Relaxed structures: TaVW4Mo2

One point defect at a time was put into TaVW4Mo2: Ta-on-V antisite; W-on-Mo antisite; W vacancy (site 3 of 3). The perfect cell has 32 atoms. Its lattice was held, and the atoms relaxed.

TaVW4Mo2 (P-4m2), relaxed in r2SCAN+D3(BJ)-ATM:
{"group": "P-4m2", "cell": {"a": 4.453, "c": 6.299}, "sites": [["Mo", "2g", 0, 0.5, 0.7456], ["Ta", "1a", 0, 0, 0], ["V", "1c", 0.5, 0.5, 0.5], ["W", "1b", 0.5, 0.5, 0], ["W", "1d", 0, 0, 0.5], ["W", "2g", 0, 0.5, 0.255]]}

A neutral Ta-on-V antisite in TaVW4Mo2 (P-4m2), 32-atom cell, relaxed in r2SCAN:
{"group": "I-4m2", "cell": {"a": 8.925, "c": 12.627}, "sites": [["Mo", "8i", 0, 0.2472, 0.1259], ["Mo", "8i", 0, 0.2506, 0.6274], ["Ta", "2c", 0, 0.5, 0.25], ["Ta", "8g", 0.2499, 0.2499, 0], ["V", "2d", 0, 0.5, 0.75], ["V", "4e", 0, 0, 0.2499], ["W", "2a", 0, 0, 0], ["W", "2b", 0, 0, 0.5], ["W", "4f", 0, 0.5, 0.501], ["W", "8h", 0.2491, 0.2509, 0.75], ["W", "8i", 0, 0.2469, 0.3739], ["W", "8i", 0, 0.2505, 0.8723]]}

A neutral Ta-on-V antisite in TaVW4Mo2 (P-4m2), 32-atom cell, relaxed in PBEsol:
{"group": "I-4m2", "cell": {"a": 8.877, "c": 12.558}, "sites": [["Mo", "8i", 0, 0.2472, 0.126], ["Mo", "8i", 0, 0.2506, 0.6274], ["Ta", "2c", 0, 0.5, 0.25], ["Ta", "8g", 0.2499, 0.2499, 0], ["V", "2d", 0, 0.5, 0.75], ["V", "4e", 0, 0, 0.2499], ["W", "2a", 0, 0, 0], ["W", "2b", 0, 0, 0.5], ["W", "4f", 0, 0.5, 0.501], ["W", "8h", 0.249, 0.251, 0.75], ["W", "8i", 0, 0.2469, 0.3738], ["W", "8i", 0, 0.2504, 0.8723]]}

A neutral Ta-on-V antisite in TaVW4Mo2 (P-4m2), 32-atom cell, relaxed in r2SCAN+D3(BJ)-ATM:
{"group": "I-4m2", "cell": {"a": 8.907, "c": 12.599}, "sites": [["Mo", "8i", 0, 0.2471, 0.1259], ["Mo", "8i", 0, 0.2506, 0.6274], ["Ta", "2c", 0, 0.5, 0.25], ["Ta", "8g", 0.2499, 0.2499, 0], ["V", "2d", 0, 0.5, 0.75], ["V", "4e", 0, 0, 0.2499], ["W", "2a", 0, 0, 0], ["W", "2b", 0, 0, 0.5], ["W", "4f", 0, 0.5, 0.501], ["W", "8h", 0.2491, 0.2509, 0.75], ["W", "8i", 0, 0.2469, 0.3739], ["W", "8i", 0, 0.2505, 0.8723]]}

A neutral W-on-Mo antisite in TaVW4Mo2 (P-4m2), 32-atom cell, relaxed in r2SCAN:
32
Lattice="0 8.925 0 -8.925 0 0 4.4625 4.4625 6.3134" pbc="T T T"
Ta -4.462 0.006 0.004
Ta -4.462 4.456 0.004
W -6.695 6.694 0.001
W -2.23 6.694 0.001
W -4.462 2.231 1.611
W 0 2.231 1.612
Mo -6.693 4.462 1.606
Mo -2.232 4.462 1.606
W -4.462 6.694 1.606
W 0 6.694 1.61
Mo -6.693 8.925 1.606
Mo -2.232 8.925 1.606
V -6.691 2.231 3.155
V -2.234 2.231 3.155
W -4.462 4.463 3.158
W 0 4.465 3.155
V -6.693 6.694 3.157
V -2.232 6.694 3.157
W -4.462 8.924 3.158
W 0 8.923 3.155
W -2.229 4.46 4.704
W 2.229 4.46 4.704
Mo -4.462 6.694 4.707
Mo 0 6.694 4.708
W -2.229 8.927 4.704
W 2.229 8.927 4.704
Mo -4.462 11.156 4.707
W 0 11.156 4.705
Ta 4.462 4.463 6.313
W -2.233 6.694 6.313
W 2.233 6.694 6.313
Ta 4.462 8.925 6.313

A neutral W-on-Mo antisite in TaVW4Mo2 (P-4m2), 32-atom cell, relaxed in PBEsol:
32
Lattice="0 8.8765 0 -8.8765 0 0 4.4383 4.4383 6.2788" pbc="T T T"
Ta -4.438 0.006 0.004
W -6.659 2.219 -0.001
W -2.218 2.219 -0.001
Ta -4.438 4.432 0.004
W -6.659 6.657 0.001
W -2.218 6.657 0.001
W -4.438 2.219 1.603
W 0 2.219 1.603
Mo -6.657 4.438 1.598
Mo -2.219 4.438 1.598
W -4.438 6.657 1.599
W 0 6.657 1.601
Mo -6.657 8.877 1.598
Mo -2.219 8.877 1.598
V -6.655 2.219 3.137
V -2.222 2.219 3.137
W -4.438 4.439 3.14
W 0 4.441 3.138
V -6.656 6.657 3.139
V -2.22 6.657 3.139
W -4.438 8.876 3.14
W 0 8.874 3.138
W -2.217 4.437 4.678
W 2.217 4.437 4.678
Mo -4.438 6.657 4.681
Mo 0 6.657 4.681
W -2.217 8.878 4.678
W 2.217 8.878 4.678
Mo -4.438 11.096 4.681
W 0 11.096 4.678
Ta 4.438 4.439 6.278
Ta 4.438 8.876 6.278

A neutral W-on-Mo antisite in TaVW4Mo2 (P-4m2), 32-atom cell, relaxed in r2SCAN+D3(BJ)-ATM:
32
Lattice="0 8.9066 0 -8.9066 0 0 4.4533 4.4533 6.2994" pbc="T T T"
Ta -4.453 0.006 0.004
Ta -4.453 4.447 0.004
W -6.681 6.68 0.001
W -2.226 6.68 0.001
W -4.453 2.227 1.608
W 0 2.227 1.609
Mo -6.68 4.453 1.603
Mo -2.227 4.453 1.603
W -4.453 6.68 1.603
W 0 6.68 1.606
Mo -6.68 8.907 1.603
Mo -2.227 8.907 1.603
V -6.677 2.227 3.148
V -2.229 2.227 3.148
W 0 4.456 3.148
V -6.679 6.68 3.15
V -2.228 6.68 3.15
W 0 8.904 3.148
W -4.453 4.454 3.151
W -4.453 8.906 3.151
W -2.224 4.451 4.693
W 2.224 4.451 4.693
Mo -4.453 6.68 4.696
Mo 0 6.68 4.697
W -2.224 8.909 4.693
W 2.224 8.909 4.693
Mo -4.453 11.133 4.697
W 0 11.133 4.694
Ta 4.453 4.454 6.299
W -2.228 6.68 6.299
W 2.228 6.68 6.299
Ta 4.453 8.906 6.299

A neutral W vacancy (site 3 of 3) in TaVW4Mo2 (P-4m2), 32-atom cell, relaxed in r2SCAN:
{"group": "Imm2", "cell": {"a": 8.925, "b": 8.925, "c": 12.627}, "sites": [["Mo", "2a", 0, 0, 0.1217], ["Mo", "2a", 0, 0, 0.6209], ["Mo", "2b", 0, 0.5, 0.1224], ["Mo", "2b", 0, 0.5, 0.6239], ["Mo", "8e", 0.249, 0.2502, 0.3774], ["Ta", "4c", 0.2396, 0, 0.2547], ["Ta", "4c", 0.2494, 0, 0.7496], ["V", "4d", 0, 0.2457, 0.4974], ["V", "4d", 0, 0.2501, 0.9994], ["W", "2a", 0, 0, 0.8769], ["W", "2b", 0, 0.5, 0.3777], ["W", "2b", 0, 0.5, 0.8771], ["W", "4c", 0.2484, 0.5, 0.5012], ["W", "4c", 0.2486, 0, 0.4994], ["W", "4d", 0, 0.25, 0.2502], ["W", "4d", 0, 0.2531, 0.749], ["W", "8e", 0.2499, 0.2504, 0.6225]]}

A neutral W vacancy (site 3 of 3) in TaVW4Mo2 (P-4m2), 32-atom cell, relaxed in PBEsol:
{"group": "Imm2", "cell": {"a": 8.877, "b": 8.877, "c": 12.558}, "sites": [["Mo", "2a", 0, 0, 0.1216], ["Mo", "2a", 0, 0, 0.6209], ["Mo", "2b", 0, 0.5, 0.1223], ["Mo", "2b", 0, 0.5, 0.6237], ["Mo", "8e", 0.249, 0.2502, 0.3774], ["Ta", "4c", 0.24, 0, 0.2545], ["Ta", "4c", 0.2496, 0, 0.7496], ["V", "4d", 0, 0.2466, 0.4978], ["V", "4d", 0, 0.2503, 0.9995], ["W", "2a", 0, 0, 0.8768], ["W", "2b", 0, 0.5, 0.3777], ["W", "2b", 0, 0.5, 0.8772], ["W", "4c", 0.248, 0, 0.4992], ["W", "4c", 0.2488, 0.5, 0.5011], ["W", "4d", 0, 0.2497, 0.2503], ["W", "4d", 0, 0.2527, 0.7492], ["W", "8e", 0.2499, 0.2504, 0.6225]]}

A neutral W vacancy (site 3 of 3) in TaVW4Mo2 (P-4m2), 32-atom cell, relaxed in r2SCAN+D3(BJ)-ATM:
{"group": "Imm2", "cell": {"a": 8.907, "b": 8.907, "c": 12.599}, "sites": [["Mo", "2a", 0, 0, 0.1217], ["Mo", "2a", 0, 0, 0.6208], ["Mo", "2b", 0, 0.5, 0.1224], ["Mo", "2b", 0, 0.5, 0.6239], ["Mo", "8e", 0.2489, 0.2501, 0.3774], ["Ta", "4c", 0.2395, 0, 0.2548], ["Ta", "4c", 0.2495, 0, 0.7496], ["V", "4d", 0, 0.2456, 0.4974], ["V", "4d", 0, 0.2502, 0.9995], ["W", "2a", 0, 0, 0.8769], ["W", "2b", 0, 0.5, 0.3778], ["W", "2b", 0, 0.5, 0.8771], ["W", "4c", 0.2484, 0.5, 0.5013], ["W", "4c", 0.2484, 0, 0.4993], ["W", "4d", 0, 0.2498, 0.2503], ["W", "4d", 0, 0.2531, 0.749], ["W", "8e", 0.2499, 0.2504, 0.6225]]}
